Relaxed structures: WSTe

In a sheet of WSTe, one W atom in 12 (6-fold site) was replaced by Nb, Mo or In. All runs used one cell of 36 atoms, in which the atoms and the in-plane lattice relaxed.

A sheet of WSTe, relaxed in r2SCAN+D3(BJ):
36
Lattice="0 -11.5365 0 10.0636 5.7682 0 0 0 16.7708" pbc="T T F"
Te 1.677 -10.312 6.539
Te 1.677 -4.543 6.539
Te 5.032 -4.543 6.539
Te 8.386 -4.543 6.539
Te 5.032 1.225 6.539
Te 8.386 1.225 6.539
S 0 -7.403 6.856
S 3.355 -7.403 6.856
S 6.709 -7.403 6.856
S 0 -1.634 6.856
S 3.355 -1.634 6.856
S 6.709 -1.634 6.856
W 0 -9.247 8.385
W 3.355 -9.247 8.385
W 1.677 -6.543 8.385
W 5.032 -6.543 8.385
W 8.386 -6.543 8.385
W 0 -3.479 8.385
W 3.355 -3.479 8.385
W 6.709 -3.479 8.385
W 1.677 -0.775 8.385
W 5.032 -0.775 8.385
W 8.386 -0.775 8.385
W 6.709 2.29 8.385
S 0 -7.403 9.914
S 3.355 -7.403 9.914
S 6.709 -7.403 9.914
S 0 -1.634 9.914
S 3.355 -1.634 9.914
S 6.709 -1.634 9.914
Te 1.677 -10.312 10.231
Te 1.677 -4.543 10.231
Te 5.032 -4.543 10.231
Te 8.386 -4.543 10.231
Te 5.032 1.225 10.231
Te 8.386 1.225 10.231

A sheet of WSTe, relaxed in HISS:
36
Lattice="0 -11.447 0 9.9877 5.7235 0 0 0 16.7708" pbc="T T F"
Te 1.665 -10.23 6.553
Te 1.665 -4.506 6.553
Te 4.994 -4.506 6.553
Te 8.323 -4.506 6.553
Te 4.994 1.217 6.553
Te 8.323 1.217 6.553
S 0 -7.346 6.871
S 3.329 -7.346 6.871
S 6.658 -7.346 6.871
S 0 -1.623 6.871
S 3.329 -1.623 6.871
S 6.658 -1.623 6.871
W 0 -9.181 8.385
W 3.329 -9.181 8.385
W 1.665 -6.488 8.385
W 4.994 -6.488 8.385
W 8.323 -6.488 8.385
W 0 -3.458 8.385
W 3.329 -3.458 8.385
W 6.658 -3.458 8.385
W 1.665 -0.764 8.385
W 4.994 -0.764 8.385
W 8.323 -0.764 8.385
W 6.658 2.266 8.385
S 0 -7.346 9.9
S 3.329 -7.346 9.9
S 6.658 -7.346 9.9
S 0 -1.623 9.9
S 3.329 -1.623 9.9
S 6.658 -1.623 9.9
Te 1.665 -10.23 10.218
Te 1.665 -4.506 10.218
Te 4.994 -4.506 10.218
Te 8.323 -4.506 10.218
Te 4.994 1.217 10.218
Te 8.323 1.217 10.218

Nb substituting for W (6-fold site) in a sheet of WSTe, 1 in 12, relaxed in r2SCAN:
36
Lattice="0 -11.6551 0 10.1455 5.8275 0 0 0 16.7708" pbc="T T F"
Te 1.691 -4.546 6.529
Te 1.691 -10.406 6.564
Te 5.063 -4.6 6.567
Te 8.444 -4.6 6.555
Te 5.084 1.228 6.555
Te 8.464 1.227 6.567
S 3.434 -7.494 6.843
S 6.782 -7.49 6.844
S 6.746 -1.662 6.844
S 10.093 -1.666 6.843
S 3.385 -1.633 6.855
S 10.142 4.194 6.855
W 3.403 -9.333 8.385
Nb 1.691 -6.623 8.385
W 5.114 -6.645 8.385
W 8.447 -6.627 8.385
W 0.006 -3.473 8.385
W 3.376 -3.473 8.385
W 6.757 -3.502 8.385
W 10.125 -3.506 8.385
W 1.691 -0.793 8.385
W 5.08 -0.8 8.385
W 8.414 -0.817 8.385
W 6.77 2.326 8.385
S 3.434 -7.494 9.928
S 6.782 -7.49 9.927
S 6.746 -1.662 9.927
S 10.093 -1.666 9.928
S 3.385 -1.633 9.916
S 10.142 4.194 9.916
Te 1.691 -10.406 10.207
Te 5.063 -4.6 10.204
Te 8.444 -4.6 10.216
Te 1.691 -4.546 10.242
Te 5.084 1.228 10.216
Te 8.464 1.227 10.204

Nb substituting for W (6-fold site) in a sheet of WSTe, 1 in 12, relaxed in PBEsol:
36
Lattice="0 -11.4603 0 10.0043 5.7301 0 0 0 16.7708" pbc="T T F"
Te 1.667 -10.231 6.546
Te 1.667 -4.472 6.508
Te 4.993 -4.522 6.549
Te 8.327 -4.522 6.535
Te 5.012 1.208 6.535
Te 8.346 1.208 6.549
S 3.38 -7.367 6.837
S 6.684 -7.364 6.838
S 3.337 -1.608 6.848
S 6.655 -1.633 6.838
S 9.959 -1.637 6.837
S 10.002 4.122 6.848
W 3.357 -9.189 8.385
Nb 1.667 -6.496 8.385
W 5.036 -6.524 8.385
W 8.33 -6.507 8.385
W 6.665 -3.453 8.385
W 9.983 -3.458 8.385
W 0.008 -3.43 8.385
W 3.327 -3.43 8.385
W 1.667 -0.77 8.385
W 5.009 -0.777 8.385
W 8.303 -0.794 8.385
W 6.674 2.277 8.385
S 3.38 -7.367 9.934
S 6.684 -7.364 9.933
S 3.337 -1.608 9.923
S 6.655 -1.633 9.933
S 9.959 -1.637 9.934
S 10.002 4.122 9.923
Te 1.667 -10.231 10.224
Te 4.993 -4.522 10.222
Te 8.327 -4.522 10.236
Te 5.012 1.208 10.236
Te 8.346 1.208 10.222
Te 1.667 -4.472 10.263

Nb substituting for W (6-fold site) in a sheet of WSTe, 1 in 12, relaxed in r2SCAN+D3(BJ):
36
Lattice="0 -11.5959 0 10.1012 5.798 0 0 0 16.7708" pbc="T T F"
Te 8.406 -4.576 6.547
Te 1.684 -4.522 6.522
Te 5.062 1.222 6.547
Te 1.684 -10.353 6.558
Te 5.042 -4.577 6.56
Te 8.427 1.221 6.56
S 3.418 -7.455 6.843
S 6.752 -7.452 6.842
S 6.716 -1.654 6.842
S 10.05 -1.657 6.843
S 3.371 -1.625 6.854
S 10.097 4.173 6.854
W 3.389 -9.291 8.385
Nb 1.684 -6.584 8.385
W 5.092 -6.607 8.385
W 8.409 -6.588 8.385
W 0.005 -3.461 8.385
W 3.362 -3.461 8.385
W 6.728 -3.489 8.385
W 10.08 -3.494 8.385
W 1.684 -0.784 8.385
W 5.059 -0.79 8.385
W 8.377 -0.809 8.385
W 6.74 2.309 8.385
S 3.418 -7.455 9.928
S 6.752 -7.452 9.929
S 6.716 -1.654 9.929
S 10.05 -1.657 9.928
S 3.371 -1.625 9.917
S 10.097 4.173 9.917
Te 1.684 -10.353 10.213
Te 5.042 -4.577 10.211
Te 8.406 -4.576 10.223
Te 1.684 -4.522 10.249
Te 5.062 1.222 10.223
Te 8.427 1.221 10.211

Mo substituting for W (6-fold site) in a sheet of WSTe, 1 in 12, relaxed in r2SCAN:
36
Lattice="0 -11.5963 0 10.1131 5.7982 0 0 0 16.7708" pbc="T T F"
Te 1.686 -4.57 6.547
Te 5.053 -4.568 6.548
Te 8.424 -4.569 6.545
Te 5.06 1.229 6.545
Te 8.432 1.23 6.548
Te 1.686 -10.357 6.55
S 3.381 -7.443 6.858
S 6.745 -7.443 6.858
S 0.002 -1.64 6.858
S 3.369 -1.64 6.858
S 6.739 -1.645 6.858
S 10.103 -1.645 6.858
W 3.379 -9.286 8.385
Mo 1.686 -6.579 8.385
W 5.059 -6.585 8.385
W 8.429 -6.582 8.385
W 0.006 -3.49 8.385
W 3.365 -3.49 8.385
W 6.74 -3.494 8.385
W 10.105 -3.488 8.385
W 1.686 -0.779 8.385
W 5.055 -0.784 8.385
W 8.425 -0.787 8.385
W 6.744 2.304 8.385
S 3.381 -7.443 9.912
S 6.745 -7.443 9.913
S 0.002 -1.64 9.913
S 3.369 -1.64 9.913
S 6.739 -1.645 9.913
S 10.103 -1.645 9.912
Te 1.686 -10.357 10.221
Te 1.686 -4.57 10.224
Te 5.053 -4.568 10.223
Te 8.424 -4.569 10.226
Te 5.06 1.229 10.226
Te 8.432 1.23 10.223

Mo substituting for W (6-fold site) in a sheet of WSTe, 1 in 12, relaxed in PBEsol:
36
Lattice="0 -11.4079 0 9.9756 5.7039 0 0 0 16.7708" pbc="T T F"
Te 1.663 -10.19 6.532
Te 1.663 -4.5 6.533
Te 4.985 -4.493 6.53
Te 8.311 -4.493 6.528
Te 4.99 1.211 6.528
Te 8.316 1.211 6.53
S 3.33 -7.32 6.853
S 6.652 -7.321 6.852
S 0.002 -1.614 6.851
S 3.323 -1.614 6.851
S 6.649 -1.617 6.852
S 9.971 -1.616 6.853
W 3.331 -9.145 8.385
Mo 1.663 -6.466 8.385
W 4.989 -6.468 8.385
W 8.314 -6.467 8.385
W 0.004 -3.444 8.385
W 3.321 -3.444 8.385
W 6.649 -3.447 8.385
W 9.97 -3.441 8.385
W 1.663 -0.76 8.385
W 4.987 -0.763 8.385
W 8.312 -0.764 8.385
W 6.652 2.257 8.385
S 3.33 -7.32 9.918
S 6.652 -7.321 9.919
S 0.002 -1.614 9.92
S 3.323 -1.614 9.92
S 6.649 -1.617 9.919
S 9.971 -1.616 9.918
Te 1.663 -10.19 10.239
Te 1.663 -4.5 10.238
Te 4.985 -4.493 10.241
Te 8.311 -4.493 10.243
Te 4.99 1.211 10.243
Te 8.316 1.211 10.241

Mo substituting for W (6-fold site) in a sheet of WSTe, 1 in 12, relaxed in r2SCAN+D3(BJ):
36
Lattice="0 -11.5374 0 10.0688 5.7687 0 0 0 16.7708" pbc="T T F"
Te 1.678 -10.304 6.543
Te 1.678 -4.547 6.542
Te 5.031 -4.545 6.541
Te 8.388 -4.545 6.539
Te 5.037 1.224 6.539
Te 8.394 1.224 6.541
S 3.365 -7.405 6.857
S 6.716 -7.405 6.857
S 0.002 -1.632 6.856
S 3.354 -1.632 6.856
S 6.71 -1.637 6.857
S 10.06 -1.636 6.857
W 3.363 -9.243 8.385
Mo 1.678 -6.542 8.385
W 5.037 -6.547 8.385
W 8.392 -6.545 8.385
W 0.005 -3.477 8.385
W 3.351 -3.477 8.385
W 6.71 -3.481 8.385
W 10.062 -3.474 8.385
W 1.678 -0.771 8.385
W 5.033 -0.776 8.385
W 8.388 -0.778 8.385
W 6.715 2.288 8.385
S 3.365 -7.405 9.914
S 6.716 -7.405 9.914
S 0.002 -1.632 9.914
S 3.354 -1.632 9.914
S 6.71 -1.637 9.914
S 10.06 -1.636 9.914
Te 1.678 -10.304 10.228
Te 1.678 -4.547 10.229
Te 5.031 -4.545 10.23
Te 8.388 -4.545 10.232
Te 5.037 1.224 10.232
Te 8.394 1.224 10.23

Mo substituting for W (6-fold site) in a sheet of WSTe, 1 in 12, relaxed in HISS:
36
Lattice="0 -11.4465 0 9.991 5.7233 0 0 0 16.7708" pbc="T T F"
Te 1.665 -10.221 6.555
Te 1.665 -4.514 6.558
Te 4.992 -4.507 6.554
Te 8.323 -4.507 6.553
Te 4.998 1.216 6.553
Te 8.33 1.216 6.554
S 3.337 -7.346 6.872
S 6.663 -7.348 6.871
S 0.002 -1.62 6.87
S 3.328 -1.62 6.87
S 6.658 -1.625 6.871
S 9.984 -1.623 6.872
W 3.336 -9.174 8.385
Mo 1.665 -6.487 8.385
W 4.996 -6.491 8.385
W 8.327 -6.489 8.385
W 0.005 -3.456 8.385
W 3.325 -3.456 8.385
W 6.657 -3.46 8.385
W 9.985 -3.451 8.385
W 1.665 -0.76 8.385
W 4.994 -0.766 8.385
W 8.325 -0.768 8.385
W 6.664 2.264 8.385
S 3.337 -7.346 9.899
S 6.663 -7.348 9.9
S 0.002 -1.62 9.9
S 3.328 -1.62 9.9
S 6.658 -1.625 9.9
S 9.984 -1.623 9.899
Te 1.665 -10.221 10.215
Te 1.665 -4.514 10.213
Te 4.992 -4.507 10.217
Te 8.323 -4.507 10.218
Te 4.998 1.216 10.218
Te 8.33 1.216 10.217

In substituting for W (6-fold site) in a sheet of WSTe, 1 in 12, spin-polarized, relaxed in r2SCAN:
36
Lattice="0 -11.7773 0 10.3307 5.8886 0 0 0 16.7708" pbc="T T F"
Te 1.722 -10.433 6.591
Te 5.103 -4.679 6.606
Te 8.546 -4.666 6.555
Te 1.722 -4.495 6.553
Te 5.228 1.223 6.555
Te 8.671 1.21 6.606
S 3.751 -7.619 6.842
S 7.026 -7.614 6.838
S 6.748 -1.725 6.838
S 10.023 -1.731 6.842
S 0.027 -1.578 6.843
S 3.416 -1.578 6.843
W 3.559 -9.475 8.385
In 1.722 -6.807 8.385
W 5.381 -6.784 8.385
W 8.646 -6.692 8.385
W 6.825 -3.567 8.385
W 10.216 -3.587 8.385
W 3.449 -3.39 8.385
W 8.393 -0.895 8.385
W 5.128 -0.803 8.385
W 1.722 -0.737 8.385
W 6.949 2.322 8.385
W 10.325 2.498 8.385
S 3.751 -7.619 9.928
S 7.026 -7.614 9.933
S 6.748 -1.725 9.933
S 10.023 -1.731 9.928
S 0.027 -1.578 9.928
S 3.416 -1.578 9.928
Te 1.722 -10.433 10.18
Te 5.103 -4.679 10.164
Te 8.546 -4.666 10.216
Te 1.722 -4.495 10.217
Te 5.228 1.223 10.216
Te 8.671 1.21 10.164

In substituting for W (6-fold site) in a sheet of WSTe, 1 in 12, spin-polarized, relaxed in PBEsol:
36
Lattice="0 -11.5972 0 10.1794 5.7986 0 0 0 16.7708" pbc="T T F"
Te 8.416 -4.593 6.533
Te 1.697 -4.41 6.543
Te 5.157 1.206 6.533
Te 1.697 -10.275 6.57
Te 5.018 -4.614 6.596
Te 8.555 1.185 6.596
S 3.688 -7.51 6.841
S 6.923 -7.502 6.825
S 6.649 -1.703 6.825
S 9.885 -1.711 6.841
S 0.024 -1.542 6.836
S 3.369 -1.542 6.836
W 3.504 -9.357 8.385
In 1.697 -6.701 8.385
W 5.308 -6.678 8.385
W 8.51 -6.575 8.385
W 10.069 -3.558 8.385
W 6.724 -3.522 8.385
W 3.402 -3.333 8.385
W 8.265 -0.88 8.385
W 5.062 -0.777 8.385
W 1.697 -0.713 8.385
W 6.848 2.277 8.385
W 10.171 2.465 8.385
S 3.688 -7.51 9.93
S 6.923 -7.502 9.946
S 6.649 -1.703 9.946
S 9.885 -1.711 9.93
S 0.024 -1.542 9.934
S 3.369 -1.542 9.934
Te 1.697 -10.275 10.201
Te 5.018 -4.614 10.175
Te 8.416 -4.593 10.238
Te 1.697 -4.41 10.228
Te 5.157 1.206 10.238
Te 8.555 1.185 10.175

In substituting for W (6-fold site) in a sheet of WSTe, 1 in 12, spin-polarized, relaxed in r2SCAN+D3(BJ):
36
Lattice="0 -11.7198 0 10.2839 5.8599 0 0 0 16.7708" pbc="T T F"
Te 8.508 -4.644 6.548
Te 1.714 -4.474 6.548
Te 5.204 1.216 6.548
Te 1.714 -10.382 6.584
Te 5.08 -4.656 6.601
Te 8.632 1.204 6.601
S 3.726 -7.582 6.842
S 6.992 -7.577 6.836
S 6.72 -1.717 6.836
S 9.986 -1.722 6.842
S 0.026 -1.57 6.841
S 3.402 -1.57 6.841
W 3.541 -9.435 8.385
In 1.714 -6.769 8.385
W 5.354 -6.746 8.385
W 8.606 -6.654 8.385
W 6.797 -3.554 8.385
W 10.171 -3.575 8.385
W 3.434 -3.378 8.385
W 8.358 -0.886 8.385
W 5.106 -0.794 8.385
W 1.714 -0.73 8.385
W 6.915 2.306 8.385
W 10.278 2.482 8.385
S 3.726 -7.582 9.929
S 6.992 -7.577 9.935
S 6.72 -1.717 9.935
S 9.986 -1.722 9.929
S 0.026 -1.57 9.929
S 3.402 -1.57 9.929
Te 1.714 -10.382 10.187
Te 5.08 -4.656 10.17
Te 8.508 -4.644 10.223
Te 1.714 -4.474 10.223
Te 5.204 1.216 10.223
Te 8.632 1.204 10.17

In substituting for W (6-fold site) in a sheet of WSTe, 1 in 12, spin-polarized, relaxed in HISS:
36
Lattice="0 -11.657 0 10.186 5.8285 0 0 0 16.7708" pbc="T T F"
Te 8.423 -4.622 6.547
Te 5.159 1.206 6.547
Te 1.698 -10.336 6.596
Te 5.04 -4.629 6.62
Te 1.698 -4.415 6.551
Te 8.541 1.2 6.62
S 6.902 -7.535 6.845
S 6.679 -1.706 6.845
S 3.64 -7.565 6.86
S 9.941 -1.736 6.86
S 0.012 -1.557 6.861
S 3.383 -1.557 6.861
W 3.514 -9.419 8.385
In 1.698 -6.673 8.385
W 5.278 -6.709 8.385
W 8.501 -6.605 8.385
W 10.067 -3.591 8.385
W 6.752 -3.535 8.385
W 3.403 -3.36 8.385
W 8.303 -0.88 8.385
W 5.081 -0.777 8.385
W 1.698 -0.715 8.385
W 6.829 2.293 8.385
W 10.178 2.468 8.385
S 3.64 -7.565 9.911
S 6.902 -7.535 9.926
S 6.679 -1.706 9.926
S 9.941 -1.736 9.911
S 0.012 -1.557 9.91
S 3.383 -1.557 9.91
Te 1.698 -10.336 10.174
Te 5.04 -4.629 10.151
Te 8.423 -4.622 10.224
Te 1.698 -4.415 10.22
Te 5.159 1.206 10.224
Te 8.541 1.2 10.151
